Relaxed structures: BeAg2SnSe4

In BeAg2SnSe4, one Se atom in 16 was replaced by Cl or Bi. All runs used one cell of 32 atoms, in which the atoms and the lattice relaxed.

BeAg2SnSe4 (I-4), relaxed in HSE06:
{"group": "I-4", "cell": {"a": 6.001, "c": 10.933}, "sites": [["Ag", "2a", 0, 0, 0], ["Ag", "2d", 0, 0.5, 0.75], ["Be", "2b", 0, 0, 0.5], ["Se", "8g", 0.2124, 0.2282, 0.3868], ["Sn", "2c", 0, 0.5, 0.25]]}

Cl substituting for Se in BeAg2SnSe4 (I-4), 1 in 16, spin-polarized, relaxed in HSE06:
32
Lattice="6.0269 -5.963 0.0481 -6.0225 -5.9587 -0.0795 -0.1226 5.9311 -11.0702" pbc="T T T"
Ag 0.006 -5.87 -11.057
Be -3.099 -2.938 -11.087
Be -3.026 2.966 -11.055
Se -1.721 -4.213 -9.851
Se -4.476 -1.684 -9.829
Se 1.53 -1.737 -9.848
Se -1.739 1.644 -9.793
Ag 2.83 0.042 -8.376
Sn -0.086 -2.986 -8.315
Ag -3.111 -0.034 -8.255
Sn -0.145 2.99 -8.32
Se 4.503 -1.361 -6.861
Se 1.142 -4.628 -6.794
Se -1.34 -1.359 -6.775
Se 1.15 1.369 -6.811
Ag -2.921 -3.239 -5.827
Be -0.182 -6.083 -5.655
Ag 2.908 -3.055 -5.509
Be -0.06 0.008 -5.493
Cl 1.042 -7.282 -4.628
Se -1.37 -4.723 -4.299
Se 4.574 -4.714 -4.251
Se 1.328 -1.264 -4.253
Sn -3.05 -5.959 -2.833
Ag -0.169 -9.115 -2.666
Ag 0.008 -3.052 -2.718
Sn 3.039 -6.077 -2.632
Se -1.713 -7.498 -1.28
Se -4.223 -4.231 -1.35
Se 1.816 -4.277 -1.198
Se -1.55 -1.619 -1.112
Ag 0.069 -5.896 -0.046

Cl substituting for Se in BeAg2SnSe4 (I-4), 1 in 16, spin-polarized, relaxed in PBEsol:
32
Lattice="5.9222 -5.8544 0.0474 -5.9093 -5.8415 -0.0734 -0.1182 5.824 -11.0744" pbc="T T T"
Be -3.015 -2.88 -11.1
Ag -5.869 0.113 -11.128
Be -2.949 2.921 -11.048
Se -1.696 -4.196 -9.877
Se 1.524 -1.659 -9.856
Se -4.366 -1.602 -9.857
Se -1.713 1.555 -9.81
Ag 2.764 0.061 -8.366
Sn -0.09 -2.934 -8.31
Ag -3.076 -0.02 -8.262
Sn -0.143 2.939 -8.321
Se 1.181 -4.547 -6.756
Se -1.372 -1.299 -6.77
Se 4.375 -1.308 -6.849
Se 1.17 1.333 -6.784
Ag -2.835 -3.183 -5.817
Be -0.162 -5.969 -5.639
Ag 2.885 -2.988 -5.5
Be -0.069 0.007 -5.484
Cl 1.019 -7.23 -4.624
Se -1.307 -4.588 -4.294
Se 1.284 -1.299 -4.273
Se 4.485 -4.603 -4.25
Sn -2.995 -5.848 -2.825
Ag -0.175 -8.939 -2.678
Sn 2.924 -6.027 -2.66
Ag -0.021 -2.966 -2.707
Se -1.609 -7.355 -1.254
Se -4.176 -4.098 -1.345
Se 1.751 -4.164 -1.226
Se -1.473 -1.572 -1.085
Ag 0.112 -5.769 -0.047

Cl substituting for Se in BeAg2SnSe4 (I-4), 1 in 16, spin-polarized, relaxed in r2SCAN:
32
Lattice="6.0162 -5.94 0.0487 -6.0147 -5.9387 -0.0867 -0.1283 5.9035 -11.05" pbc="T T T"
Be -3.088 -2.936 -11.079
Ag -5.984 0.105 -11.103
Be -3.012 2.955 -11.033
Se -1.722 -4.224 -9.845
Se -4.47 -1.675 -9.827
Se 1.522 -1.723 -9.835
Se -1.749 1.607 -9.778
Ag 2.797 0.057 -8.367
Sn -0.093 -2.984 -8.298
Sn -0.159 2.974 -8.306
Ag -3.121 -0.053 -8.238
Se 4.462 -1.346 -6.856
Se 1.154 -4.622 -6.771
Se -1.36 -1.352 -6.756
Se 1.149 1.36 -6.786
Ag -2.926 -3.231 -5.815
Be -0.19 -6.076 -5.654
Ag 2.906 -3.047 -5.489
Be -0.072 0.005 -5.473
Cl 1.017 -7.321 -4.645
Se -1.362 -4.701 -4.298
Se 4.555 -4.693 -4.232
Se 1.312 -1.282 -4.243
Sn -3.053 -5.941 -2.835
Ag -0.17 -9.063 -2.684
Ag -0.019 -3.051 -2.704
Sn 3.01 -6.089 -2.635
Se -4.218 -4.183 -1.367
Se -1.688 -7.464 -1.276
Se 1.815 -4.25 -1.214
Se -1.521 -1.595 -1.092
Ag 0.087 -5.86 -0.06

Bi substituting for Se in BeAg2SnSe4 (I-4), 1 in 16, spin-polarized, relaxed in HSE06:
32
Lattice="6.04 -6.0129 0.0686 -6.0323 -6.0056 -0.0565 -0.1219 6.0202 -11.0579" pbc="T T T"
Be -3.115 -2.941 -11.058
Be -3.056 3.068 -11.073
Ag -0.102 -5.965 -10.978
Se 1.518 -1.67 -9.864
Se -1.731 -4.195 -9.804
Se -4.476 -1.662 -9.802
Se -1.751 1.761 -9.791
Ag 2.869 0.047 -8.361
Sn -0.07 -2.938 -8.313
Ag -3.084 0.02 -8.264
Sn -0.119 3.053 -8.319
Se 1.16 -4.596 -6.791
Se -1.361 -1.343 -6.751
Se 4.545 -1.342 -6.819
Se 1.148 1.386 -6.82
Be -0.203 -5.948 -5.7
Ag -2.923 -3.242 -5.721
Ag 2.951 -3.072 -5.457
Be -0.076 0.036 -5.484
Bi 1.21 -7.547 -4.382
Se 1.345 -1.244 -4.266
Se -1.361 -4.729 -4.232
Se 4.609 -4.724 -4.179
Sn -3.042 -6.017 -2.798
Sn 2.964 -6.075 -2.699
Ag 0.035 -2.995 -2.694
Ag -0.089 -9.275 -2.506
Se -1.715 -7.591 -1.261
Se -4.212 -4.399 -1.202
Se 1.801 -4.319 -1.2
Se -1.665 -1.576 -1.213
Ag 0.014 -5.921 -0.046

Bi substituting for Se in BeAg2SnSe4 (I-4), 1 in 16, spin-polarized, relaxed in PBEsol (doubtful):
32
Lattice="5.8938 -5.8367 0.0466 -5.9192 -5.8625 -0.029 -0.0558 5.8651 -11.213" pbc="T T T"
Ag -0.047 -5.754 -11.154
Be -3.016 -2.872 -11.178
Be -2.917 2.984 -11.225
Se 1.56 -1.554 -10.046
Se -1.677 -4.14 -9.929
Se -4.336 -1.564 -9.935
Se -1.69 1.649 -9.925
Ag 2.808 0.1 -8.479
Sn -0.004 -2.841 -8.444
Ag -2.963 -0.002 -8.364
Sn -0.069 2.979 -8.444
Se 1.19 -4.534 -6.876
Se 4.359 -1.317 -6.924
Se 1.207 1.354 -6.865
Se -1.355 -1.322 -6.822
Be -0.27 -5.791 -5.854
Ag -2.76 -3.213 -5.704
Be -0.078 0.039 -5.564
Ag 2.878 -3.034 -5.54
Bi 1.182 -7.411 -4.509
Se 1.321 -1.261 -4.378
Se -1.223 -4.623 -4.221
Se 4.52 -4.542 -4.228
Sn -3 -5.88 -2.808
Sn 2.859 -5.935 -2.744
Ag 0.069 -2.853 -2.742
Ag -0.121 -8.915 -2.579
Se -1.665 -7.393 -1.195
Se -4.187 -4.234 -1.222
Se 1.705 -4.173 -1.219
Se -1.565 -1.549 -1.214
Ag 0.011 -5.743 -0.038

Bi substituting for Se in BeAg2SnSe4 (I-4), 1 in 16, spin-polarized, relaxed in r2SCAN:
32
Lattice="6.0356 -5.9897 0.0653 -6.032 -5.9865 -0.059 -0.119 5.9937 -11.0519" pbc="T T T"
Be -3.113 -2.93 -11.051
Be -3.042 3.06 -11.068
Ag -0.103 -5.924 -10.991
Se 1.526 -1.646 -9.874
Se -1.734 -4.193 -9.801
Se -4.476 -1.637 -9.806
Se -1.756 1.736 -9.787
Ag 2.869 0.05 -8.361
Sn -0.055 -2.932 -8.311
Ag -3.071 0.004 -8.259
Sn -0.121 3.043 -8.319
Se 1.174 -4.607 -6.784
Se 4.517 -1.34 -6.813
Se 1.156 1.366 -6.82
Se -1.369 -1.342 -6.742
Be -0.212 -5.942 -5.7
Ag -2.929 -3.242 -5.738
Ag 2.936 -3.076 -5.459
Be -0.083 0.033 -5.476
Bi 1.205 -7.566 -4.383
Se 1.338 -1.257 -4.271
Se -1.352 -4.701 -4.236
Se 4.603 -4.693 -4.176
Sn -3.043 -6 -2.803
Sn 2.951 -6.064 -2.705
Ag 0.035 -2.993 -2.698
Ag -0.102 -9.243 -2.491
Se -1.701 -7.559 -1.249
Se -4.213 -4.373 -1.202
Se 1.792 -4.293 -1.202
Se -1.639 -1.569 -1.214
Ag 0.015 -5.886 -0.051
